Relaxed structures: MgWO4

In MgWO4, one W atom in 8 was replaced by As, Sr or Ir. All runs used one cell of 48 atoms, in which the atoms and the lattice relaxed.

As substituting for W in MgWO4 (P2/c), 1 in 8, spin-polarized, relaxed in HSE06:
{"group": "C2", "cell": {"a": 13.439, "b": 11.327, "c": 9.329, "beta": 132.97}, "sites": [["As", "2a", 0, 0.6937, 0], ["Mg", "4c", 0.0004, 0.9587, 0.2455], ["Mg", "4c", 0.0017, 0.4619, 0.2519], ["Mg", "4c", 0.2452, 0.7863, 0.4902], ["Mg", "4c", 0.2486, 0.7898, 0.0044], ["O", "4c", 0.0652, 0.8058, 0.9477], ["O", "4c", 0.0732, 0.8151, 0.4437], ["O", "4c", 0.0751, 0.3138, 0.946], ["O", "4c", 0.0767, 0.3143, 0.4489], ["O", "4c", 0.0888, 0.5747, 0.9813], ["O", "4c", 0.0935, 0.0714, 0.9865], ["O", "4c", 0.0937, 0.5738, 0.4861], ["O", "4c", 0.0949, 0.0712, 0.4857], ["O", "4c", 0.1535, 0.1789, 0.7619], ["O", "4c", 0.1541, 0.6762, 0.2562], ["O", "4c", 0.1563, 0.6813, 0.7645], ["O", "4c", 0.1564, 0.1801, 0.2642], ["O", "4c", 0.1742, 0.4382, 0.8021], ["O", "4c", 0.1763, 0.4355, 0.3033], ["O", "4c", 0.1775, 0.9385, 0.3063], ["O", "4c", 0.1781, 0.9401, 0.811], ["W", "2a", 0, 0.2173, 0], ["W", "2b", 0, 0.2179, 0.5], ["W", "2b", 0, 0.7171, 0.5], ["W", "4c", 0.2487, 0.0354, 0.7461], ["W", "4c", 0.25, 0.5361, 0.7501]]}

As substituting for W in MgWO4 (P2/c), 1 in 8, spin-polarized, relaxed in PBEsol:
{"group": "C2", "cell": {"a": 13.478, "b": 11.31, "c": 9.348, "beta": 133.1}, "sites": [["As", "2a", 0, 0.7008, 0], ["Mg", "4c", 0.0008, 0.9568, 0.7567], ["Mg", "4c", 0.0012, 0.4612, 0.251], ["Mg", "4c", 0.2465, 0.7881, 0.4931], ["Mg", "4c", 0.2475, 0.7887, 0.0033], ["O", "4c", 0.0707, 0.8066, 0.9481], ["O", "4c", 0.0731, 0.8154, 0.4429], ["O", "4c", 0.0755, 0.3148, 0.9458], ["O", "4c", 0.0766, 0.315, 0.4482], ["O", "4c", 0.0884, 0.5752, 0.9812], ["O", "4c", 0.0929, 0.0718, 0.9855], ["O", "4c", 0.093, 0.5733, 0.4845], ["O", "4c", 0.0944, 0.0714, 0.4843], ["O", "4c", 0.1538, 0.1777, 0.763], ["O", "4c", 0.1554, 0.6786, 0.2585], ["O", "4c", 0.157, 0.1798, 0.2652], ["O", "4c", 0.1575, 0.6803, 0.765], ["O", "4c", 0.1739, 0.4371, 0.8025], ["O", "4c", 0.1759, 0.4352, 0.3042], ["O", "4c", 0.1767, 0.937, 0.3062], ["O", "4c", 0.1784, 0.9387, 0.8111], ["W", "2a", 0, 0.2173, 0], ["W", "2b", 0, 0.2173, 0.5], ["W", "2b", 0, 0.7162, 0.5], ["W", "4c", 0.2491, 0.036, 0.747], ["W", "4c", 0.2498, 0.0355, 0.2499]]}

As substituting for W in MgWO4 (P2/c), 1 in 8, spin-polarized, relaxed in r2SCAN:
{"group": "C2", "cell": {"a": 13.469, "b": 11.317, "c": 9.328, "beta": 133.06}, "sites": [["As", "2a", 0, 0.6978, 0], ["Mg", "4c", 0.0003, 0.9571, 0.7555], ["Mg", "4c", 0.0013, 0.4612, 0.2512], ["Mg", "4c", 0.246, 0.7878, 0.492], ["Mg", "4c", 0.248, 0.7895, 0.0036], ["O", "4c", 0.069, 0.8058, 0.9477], ["O", "4c", 0.0737, 0.8156, 0.4439], ["O", "4c", 0.0758, 0.3148, 0.9464], ["O", "4c", 0.0771, 0.3152, 0.4489], ["O", "4c", 0.0882, 0.575, 0.9806], ["O", "4c", 0.0932, 0.0712, 0.9854], ["O", "4c", 0.0934, 0.5731, 0.4849], ["O", "4c", 0.0948, 0.0712, 0.4845], ["O", "4c", 0.1536, 0.1786, 0.7628], ["O", "4c", 0.1544, 0.6783, 0.2574], ["O", "4c", 0.1567, 0.1801, 0.2652], ["O", "4c", 0.1569, 0.6809, 0.7652], ["O", "4c", 0.1737, 0.4371, 0.8021], ["O", "4c", 0.1756, 0.4351, 0.3035], ["O", "4c", 0.1762, 0.9371, 0.305], ["O", "4c", 0.1778, 0.9391, 0.8102], ["W", "2a", 0, 0.2179, 0], ["W", "2b", 0, 0.2183, 0.5], ["W", "2b", 0, 0.7171, 0.5], ["W", "4c", 0.249, 0.0355, 0.7465], ["W", "4c", 0.2499, 0.0351, 0.2498]]}

Sr substituting for W in MgWO4 (P2/c), 1 in 8, spin-polarized, relaxed in HSE06:
{"group": "C2", "cell": {"a": 13.714, "b": 11.65, "c": 9.639, "beta": 133.65}, "sites": [["Mg", "4c", 0.0114, 0.4567, 0.7589], ["Mg", "4c", 0.0128, 0.9751, 0.7492], ["Mg", "4c", 0.2305, 0.2439, 0.9955], ["Mg", "4c", 0.2424, 0.2922, 0.4831], ["O", "4c", 0.0699, 0.3094, 0.4404], ["O", "4c", 0.0743, 0.8003, 0.4469], ["O", "4c", 0.0759, 0.3097, 0.9521], ["O", "4c", 0.0893, 0.0716, 0.4824], ["O", "4c", 0.0969, 0.5624, 0.4895], ["O", "4c", 0.1, 0.078, 0.9903], ["O", "4c", 0.1103, 0.5598, 0.0023], ["O", "4c", 0.1206, 0.8408, 0.9252], ["O", "4c", 0.1489, 0.9553, 0.7271], ["O", "4c", 0.1524, 0.1754, 0.2584], ["O", "4c", 0.1541, 0.6684, 0.7538], ["O", "4c", 0.1565, 0.1803, 0.7541], ["O", "4c", 0.1578, 0.9342, 0.2796], ["O", "4c", 0.1669, 0.4391, 0.3091], ["O", "4c", 0.1779, 0.6773, 0.3068], ["O", "4c", 0.1791, 0.439, 0.7992], ["Sr", "2a", 0, 0.7601, 0], ["W", "2a", 0, 0.2135, 0], ["W", "2b", 0, 0.2151, 0.5], ["W", "2b", 0, 0.71, 0.5], ["W", "4c", 0.23, 0.5517, 0.2604], ["W", "4c", 0.2486, 0.0302, 0.2557]]}

Sr substituting for W in MgWO4 (P2/c), 1 in 8, spin-polarized, relaxed in PBEsol:
{"group": "C2", "cell": {"a": 13.742, "b": 11.565, "c": 9.59, "beta": 133.62}, "sites": [["Mg", "4c", 0.0083, 0.4564, 0.7562], ["Mg", "4c", 0.0142, 0.9708, 0.7475], ["Mg", "4c", 0.2319, 0.2523, 0.9961], ["Mg", "4c", 0.2441, 0.2929, 0.487], ["O", "4c", 0.0709, 0.3115, 0.4404], ["O", "4c", 0.0716, 0.8016, 0.4404], ["O", "4c", 0.0749, 0.3121, 0.9502], ["O", "4c", 0.0881, 0.0727, 0.4807], ["O", "4c", 0.0964, 0.5616, 0.4904], ["O", "4c", 0.0977, 0.0777, 0.9882], ["O", "4c", 0.1044, 0.5625, 0.9921], ["O", "4c", 0.1239, 0.8452, 0.9376], ["O", "4c", 0.1507, 0.953, 0.7294], ["O", "4c", 0.1536, 0.1746, 0.261], ["O", "4c", 0.1557, 0.1795, 0.7561], ["O", "4c", 0.1559, 0.6689, 0.7557], ["O", "4c", 0.1583, 0.9323, 0.283], ["O", "4c", 0.167, 0.4363, 0.3068], ["O", "4c", 0.181, 0.6756, 0.3076], ["O", "4c", 0.1816, 0.4358, 0.8048], ["Sr", "2a", 0, 0.7581, 0], ["W", "2a", 0, 0.2138, 0], ["W", "2b", 0, 0.2159, 0.5], ["W", "2b", 0, 0.7098, 0.5], ["W", "4c", 0.2293, 0.548, 0.252], ["W", "4c", 0.2456, 0.0297, 0.2525]]}

Sr substituting for W in MgWO4 (P2/c), 1 in 8, spin-polarized, relaxed in r2SCAN:
{"group": "C2", "cell": {"a": 13.745, "b": 11.601, "c": 9.599, "beta": 133.59}, "sites": [["Mg", "4c", 0.0098, 0.4562, 0.7572], ["Mg", "4c", 0.0132, 0.972, 0.7472], ["Mg", "4c", 0.2306, 0.2483, 0.9957], ["Mg", "4c", 0.2436, 0.293, 0.4857], ["O", "4c", 0.071, 0.3113, 0.4408], ["O", "4c", 0.0726, 0.8022, 0.4424], ["O", "4c", 0.0761, 0.3114, 0.9521], ["O", "4c", 0.089, 0.072, 0.4813], ["O", "4c", 0.0965, 0.5622, 0.4889], ["O", "4c", 0.0993, 0.0769, 0.9891], ["O", "4c", 0.1065, 0.5616, 0.9956], ["O", "4c", 0.1213, 0.8416, 0.9282], ["O", "4c", 0.149, 0.955, 0.7259], ["O", "4c", 0.1526, 0.1751, 0.2601], ["O", "4c", 0.1551, 0.6695, 0.7545], ["O", "4c", 0.1558, 0.1808, 0.7551], ["O", "4c", 0.1585, 0.9322, 0.2817], ["O", "4c", 0.166, 0.437, 0.3066], ["O", "4c", 0.1792, 0.4371, 0.801], ["O", "4c", 0.18, 0.676, 0.3084], ["Sr", "2a", 0, 0.759, 0], ["W", "2a", 0, 0.2139, 0], ["W", "2b", 0, 0.2167, 0.5], ["W", "2b", 0, 0.7111, 0.5], ["W", "4c", 0.2288, 0.5492, 0.2552], ["W", "4c", 0.2479, 0.0292, 0.2547]]}

Ir substituting for W in MgWO4 (P2/c), 1 in 8, spin-polarized, relaxed in HSE06:
{"group": "C2", "cell": {"a": 13.499, "b": 11.347, "c": 9.36, "beta": 133.04}, "sites": [["Ir", "2a", 0, 0.7041, 0], ["Mg", "4c", 0.0001, 0.4615, 0.7498], ["Mg", "4c", 0.0013, 0.9595, 0.7546], ["Mg", "4c", 0.2492, 0.7897, 0.4989], ["Mg", "4c", 0.2496, 0.7878, 0.001], ["O", "4c", 0.0733, 0.8132, 0.4442], ["O", "4c", 0.0747, 0.3134, 0.9462], ["O", "4c", 0.075, 0.3137, 0.447], ["O", "4c", 0.0755, 0.8108, 0.9516], ["O", "4c", 0.0925, 0.0703, 0.4841], ["O", "4c", 0.0939, 0.5729, 0.9862], ["O", "4c", 0.0939, 0.5718, 0.4865], ["O", "4c", 0.0941, 0.0718, 0.9871], ["O", "4c", 0.1544, 0.1787, 0.7617], ["O", "4c", 0.1559, 0.1794, 0.2633], ["O", "4c", 0.1563, 0.6793, 0.763], ["O", "4c", 0.1627, 0.6787, 0.2698], ["O", "4c", 0.1753, 0.4376, 0.8033], ["O", "4c", 0.1754, 0.9378, 0.304], ["O", "4c", 0.1755, 0.437, 0.3038], ["O", "4c", 0.1766, 0.9387, 0.8061], ["W", "2a", 0, 0.2165, 0], ["W", "2b", 0, 0.2172, 0.5], ["W", "2b", 0, 0.7158, 0.5], ["W", "4c", 0.2474, 0.035, 0.7444], ["W", "4c", 0.2497, 0.0347, 0.2501]]}

Ir substituting for W in MgWO4 (P2/c), 1 in 8, spin-polarized, relaxed in PBEsol:
{"group": "C2", "cell": {"a": 13.519, "b": 11.345, "c": 9.361, "beta": 133.06}, "sites": [["Ir", "2a", 0, 0.7041, 0], ["Mg", "4c", 0.0001, 0.4609, 0.7498], ["Mg", "4c", 0.0013, 0.9582, 0.7553], ["Mg", "4c", 0.2493, 0.7885, 0.001], ["Mg", "4c", 0.2494, 0.7905, 0.4996], ["O", "4c", 0.0738, 0.8141, 0.4442], ["O", "4c", 0.075, 0.3143, 0.9457], ["O", "4c", 0.0752, 0.3144, 0.4464], ["O", "4c", 0.0758, 0.8125, 0.9505], ["O", "4c", 0.0916, 0.0704, 0.4825], ["O", "4c", 0.0934, 0.572, 0.4853], ["O", "4c", 0.0935, 0.0722, 0.9858], ["O", "4c", 0.0939, 0.573, 0.9856], ["O", "4c", 0.1552, 0.1783, 0.763], ["O", "4c", 0.1566, 0.1792, 0.2645], ["O", "4c", 0.1568, 0.6789, 0.7644], ["O", "4c", 0.1633, 0.679, 0.2705], ["O", "4c", 0.1747, 0.4368, 0.8034], ["O", "4c", 0.1751, 0.4363, 0.3042], ["O", "4c", 0.1756, 0.9368, 0.3049], ["O", "4c", 0.1764, 0.9374, 0.8069], ["W", "2a", 0, 0.2164, 0], ["W", "2b", 0, 0.217, 0.5], ["W", "2b", 0, 0.7155, 0.5], ["W", "4c", 0.2468, 0.0349, 0.7442], ["W", "4c", 0.2497, 0.0348, 0.2498]]}

Ir substituting for W in MgWO4 (P2/c), 1 in 8, spin-polarized, relaxed in r2SCAN:
{"group": "C2", "cell": {"a": 13.518, "b": 11.351, "c": 9.348, "beta": 133.05}, "sites": [["Ir", "2a", 0, 0.7047, 0], ["Mg", "4c", 0.0001, 0.4608, 0.7498], ["Mg", "4c", 0.0012, 0.9583, 0.7549], ["Mg", "4c", 0.2494, 0.7907, 0.4996], ["Mg", "4c", 0.2495, 0.7887, 0.001], ["O", "4c", 0.0742, 0.814, 0.4449], ["O", "4c", 0.0754, 0.3143, 0.9465], ["O", "4c", 0.0756, 0.3145, 0.447], ["O", "4c", 0.0761, 0.8123, 0.9509], ["O", "4c", 0.0921, 0.0701, 0.4828], ["O", "4c", 0.0937, 0.5716, 0.4854], ["O", "4c", 0.0938, 0.0717, 0.9859], ["O", "4c", 0.094, 0.5726, 0.9854], ["O", "4c", 0.1549, 0.1788, 0.7629], ["O", "4c", 0.1562, 0.1795, 0.2644], ["O", "4c", 0.1565, 0.6793, 0.7642], ["O", "4c", 0.1632, 0.6791, 0.2712], ["O", "4c", 0.1745, 0.4367, 0.8029], ["O", "4c", 0.1747, 0.4363, 0.3034], ["O", "4c", 0.175, 0.9368, 0.304], ["O", "4c", 0.1759, 0.9376, 0.8058], ["W", "2a", 0, 0.2169, 0], ["W", "2b", 0, 0.2176, 0.5], ["W", "2b", 0, 0.7162, 0.5], ["W", "4c", 0.247, 0.0345, 0.7443], ["W", "4c", 0.2497, 0.0342, 0.2499]]}
